Relaxed structures: CuAu5In2

Biaxial strain was applied to CuAu5In2 in the (010) plane. Positive strain is tensile. Indices refer to the conventional cell of the ordered crystal (Pmm2). The atoms and the rest of the lattice relaxed, so that the only stress is the imposed one.

CuAu5In2 (Pmm2), -2% biaxial strain in the (010) plane, relaxed in r2SCAN (VASP):
{"group": "Pmm2", "cell": {"a": 4.535, "b": 6.252, "c": 5.021}, "sites": [["Au", "1b", 0, 0.5, 0.6817], ["Au", "2g", 0, 0.2369, 0.1829], ["Au", "2h", 0.5, 0.2369, 0.8269], ["Cu", "1c", 0.5, 0, 0.3151], ["In", "1a", 0, 0, 0.6649], ["In", "1d", 0.5, 0.5, 0.3186]]}

CuAu5In2 (Pmm2), -2% biaxial strain in the (010) plane, relaxed in PBEsol (VASP):
{"group": "Pmm2", "cell": {"a": 4.519, "b": 6.135, "c": 4.967}, "sites": [["Au", "1b", 0, 0.5, 0.6824], ["Au", "2g", 0, 0.2388, 0.1811], ["Au", "2h", 0.5, 0.2382, 0.827], ["Cu", "1c", 0.5, 0, 0.3162], ["In", "1a", 0, 0, 0.6642], ["In", "1d", 0.5, 0.5, 0.321]]}

CuAu5In2 (Pmm2), -1% biaxial strain in the (010) plane, relaxed in r2SCAN (VASP):
{"group": "Pmm2", "cell": {"a": 4.581, "b": 6.111, "c": 5.072}, "sites": [["Au", "1b", 0, 0.5, 0.6811], ["Au", "2g", 0, 0.2392, 0.1807], ["Au", "2h", 0.5, 0.2382, 0.8288], ["Cu", "1c", 0.5, 0, 0.3144], ["In", "1a", 0, 0, 0.6617], ["In", "1d", 0.5, 0.5, 0.3237]]}

CuAu5In2 (Pmm2), -1% biaxial strain in the (010) plane, relaxed in PBEsol (VASP):
{"group": "Pmm2", "cell": {"a": 4.566, "b": 6.019, "c": 5.018}, "sites": [["Au", "1b", 0, 0.5, 0.6816], ["Au", "2g", 0, 0.2408, 0.1788], ["Au", "2h", 0.5, 0.2393, 0.8293], ["Cu", "1c", 0.5, 0, 0.3156], ["In", "1a", 0, 0, 0.6613], ["In", "1d", 0.5, 0.5, 0.3254]]}

CuAu5In2 (Pmm2), +1% biaxial strain in the (010) plane, relaxed in r2SCAN (VASP):
{"group": "Pmm2", "cell": {"a": 4.674, "b": 5.917, "c": 5.174}, "sites": [["Au", "1b", 0, 0.5, 0.6844], ["Au", "2g", 0, 0.2425, 0.1802], ["Au", "2h", 0.5, 0.2409, 0.8305], ["Cu", "1c", 0.5, 0, 0.3048], ["In", "1a", 0, 0, 0.6588], ["In", "1d", 0.5, 0.5, 0.3308]]}

CuAu5In2 (Pmm2), +1% biaxial strain in the (010) plane, relaxed in PBEsol (VASP):
{"group": "Pmm2", "cell": {"a": 4.658, "b": 5.823, "c": 5.119}, "sites": [["Au", "1b", 0, 0.5, 0.6813], ["Au", "2g", 0, 0.2439, 0.1765], ["Au", "2h", 0.5, 0.2419, 0.8323], ["Cu", "1c", 0.5, 0, 0.3115], ["In", "1a", 0, 0, 0.6574], ["In", "1d", 0.5, 0.5, 0.3322]]}

CuAu5In2 (Pmm2), +2% biaxial strain in the (010) plane, relaxed in r2SCAN (VASP):
{"group": "Pmm2", "cell": {"a": 4.72, "b": 5.82, "c": 5.225}, "sites": [["Au", "1b", 0, 0.5, 0.6883], ["Au", "2g", 0, 0.2438, 0.1817], ["Au", "2h", 0.5, 0.2425, 0.8297], ["Cu", "1c", 0.5, 0, 0.2964], ["In", "1a", 0, 0, 0.658], ["In", "1d", 0.5, 0.5, 0.3343]]}

CuAu5In2 (Pmm2), +2% biaxial strain in the (010) plane, relaxed in PBEsol (VASP):
{"group": "Pmm2", "cell": {"a": 4.704, "b": 5.734, "c": 5.17}, "sites": [["Au", "1b", 0, 0.5, 0.6815], ["Au", "2g", 0, 0.245, 0.176], ["Au", "2h", 0.5, 0.2432, 0.8333], ["Cu", "1c", 0.5, 0, 0.3087], ["In", "1a", 0, 0, 0.6559], ["In", "1d", 0.5, 0.5, 0.3354]]}

CuAu5In2 (Pmm2), +2% biaxial strain in the (010) plane, other dimensions held, relaxed in r2SCAN (VASP):
{"group": "Pmm2", "cell": {"a": 4.72, "b": 6.004, "c": 5.225}, "sites": [["Au", "1b", 0, 0.5, 0.6912], ["Au", "2g", 0, 0.2416, 0.1842], ["Au", "2h", 0.5, 0.2409, 0.8301], ["Cu", "1c", 0.5, 0, 0.2871], ["In", "1a", 0, 0, 0.6605], ["In", "1d", 0.5, 0.5, 0.3325]]}

CuAu5In2 (Pmm2), +2% biaxial strain in the (010) plane, other dimensions held, relaxed in PBEsol (VASP):
{"group": "Pmm2", "cell": {"a": 4.704, "b": 5.917, "c": 5.17}, "sites": [["Au", "1b", 0, 0.5, 0.6857], ["Au", "2g", 0, 0.2433, 0.1784], ["Au", "2h", 0.5, 0.2416, 0.8324], ["Cu", "1c", 0.5, 0, 0.3016], ["In", "1a", 0, 0, 0.6581], ["In", "1d", 0.5, 0.5, 0.333]]}
